Relaxed structures: SnSi7

Hydrostatic pressure was applied to SnSi7. The atoms and the lattice relaxed at each pressure.

SnSi7 (Pmm2), relaxed in r2SCAN (VASP):
{"group": "Pmm2", "cell": {"a": 3.937, "b": 7.892, "c": 5.579}, "sites": [["Si", "1a", 0, 0, 0.4983], ["Si", "1c", 0.5, 0, 0.7393], ["Si", "1d", 0.5, 0.5, 0.7872], ["Si", "2g", 0, 0.2325, 0.2379], ["Si", "2h", 0.5, 0.2402, 0.9997], ["Sn", "1b", 0, 0.5, 0.4999]]}

SnSi7 (Pmm2), relaxed in LAK (VASP):
{"group": "Pmm2", "cell": {"a": 3.962, "b": 7.944, "c": 5.62}, "sites": [["Si", "1a", 0, 0, 0.4973], ["Si", "1c", 0.5, 0, 0.7389], ["Si", "1d", 0.5, 0.5, 0.7892], ["Si", "2g", 0, 0.2317, 0.2373], ["Si", "2h", 0.5, 0.2399, 0.9998], ["Sn", "1b", 0, 0.5, 0.5006]]}

SnSi7 (Pmm2), at 0.5 GPa, relaxed in r2SCAN (VASP):
{"group": "Pmm2", "cell": {"a": 3.93, "b": 7.877, "c": 5.568}, "sites": [["Si", "1a", 0, 0, 0.4984], ["Si", "1c", 0.5, 0, 0.7393], ["Si", "1d", 0.5, 0.5, 0.7873], ["Si", "2g", 0, 0.2325, 0.2379], ["Si", "2h", 0.5, 0.2402, 0.9997], ["Sn", "1b", 0, 0.5, 0.4998]]}

SnSi7 (Pmm2), at 0.5 GPa, relaxed in PBEsol (VASP):
{"group": "Pmm2", "cell": {"a": 3.925, "b": 7.867, "c": 5.556}, "sites": [["Si", "1a", 0, 0, 0.499], ["Si", "1c", 0.5, 0, 0.7393], ["Si", "1d", 0.5, 0.5, 0.7875], ["Si", "2g", 0, 0.2324, 0.2377], ["Si", "2h", 0.5, 0.24, 0.9997], ["Sn", "1b", 0, 0.5, 0.4994]]}

SnSi7 (Pmm2), at 0.5 GPa, relaxed in LAK (VASP):
{"group": "Pmm2", "cell": {"a": 3.955, "b": 7.929, "c": 5.609}, "sites": [["Si", "1a", 0, 0, 0.4974], ["Si", "1c", 0.5, 0, 0.7389], ["Si", "1d", 0.5, 0.5, 0.7892], ["Si", "2g", 0, 0.2316, 0.2372], ["Si", "2h", 0.5, 0.2399, 0.9998], ["Sn", "1b", 0, 0.5, 0.5004]]}

SnSi7 (Pmm2), at 1 GPa, relaxed in r2SCAN (VASP):
{"group": "Pmm2", "cell": {"a": 3.922, "b": 7.863, "c": 5.558}, "sites": [["Si", "1a", 0, 0, 0.4985], ["Si", "1c", 0.5, 0, 0.7393], ["Si", "1d", 0.5, 0.5, 0.7874], ["Si", "2g", 0, 0.2324, 0.2378], ["Si", "2h", 0.5, 0.2401, 0.9997], ["Sn", "1b", 0, 0.5, 0.4997]]}

SnSi7 (Pmm2), at 1 GPa, relaxed in PBEsol (VASP):
{"group": "Pmm2", "cell": {"a": 3.917, "b": 7.852, "c": 5.545}, "sites": [["Si", "1a", 0, 0, 0.4991], ["Si", "1c", 0.5, 0, 0.7392], ["Si", "1d", 0.5, 0.5, 0.7876], ["Si", "2g", 0, 0.2324, 0.2377], ["Si", "2h", 0.5, 0.2399, 0.9997], ["Sn", "1b", 0, 0.5, 0.4993]]}

SnSi7 (Pmm2), at 1 GPa, relaxed in LAK (VASP):
{"group": "Pmm2", "cell": {"a": 3.946, "b": 7.913, "c": 5.6}, "sites": [["Si", "1a", 0, 0, 0.4978], ["Si", "1c", 0.5, 0, 0.7391], ["Si", "1d", 0.5, 0.5, 0.7891], ["Si", "2g", 0, 0.2314, 0.2372], ["Si", "2h", 0.5, 0.2399, 0.9998], ["Sn", "1b", 0, 0.5, 0.4998]]}

SnSi7 (Pmm2), at 1.5 GPa, relaxed in r2SCAN (VASP):
{"group": "Pmm2", "cell": {"a": 3.915, "b": 7.849, "c": 5.548}, "sites": [["Si", "1a", 0, 0, 0.4986], ["Si", "1c", 0.5, 0, 0.7392], ["Si", "1d", 0.5, 0.5, 0.7875], ["Si", "2g", 0, 0.2324, 0.2378], ["Si", "2h", 0.5, 0.2401, 0.9997], ["Sn", "1b", 0, 0.5, 0.4996]]}

SnSi7 (Pmm2), at 1.5 GPa, relaxed in PBEsol (VASP):
{"group": "Pmm2", "cell": {"a": 3.91, "b": 7.838, "c": 5.535}, "sites": [["Si", "1a", 0, 0, 0.4992], ["Si", "1c", 0.5, 0, 0.7392], ["Si", "1d", 0.5, 0.5, 0.7877], ["Si", "2g", 0, 0.2323, 0.2377], ["Si", "2h", 0.5, 0.2399, 0.9996], ["Sn", "1b", 0, 0.5, 0.4992]]}

SnSi7 (Pmm2), at 1.5 GPa, relaxed in LAK (VASP):
{"group": "Pmm2", "cell": {"a": 3.939, "b": 7.899, "c": 5.59}, "sites": [["Si", "1a", 0, 0, 0.4979], ["Si", "1c", 0.5, 0, 0.7391], ["Si", "1d", 0.5, 0.5, 0.7892], ["Si", "2g", 0, 0.2314, 0.2372], ["Si", "2h", 0.5, 0.2399, 0.9998], ["Sn", "1b", 0, 0.5, 0.4997]]}
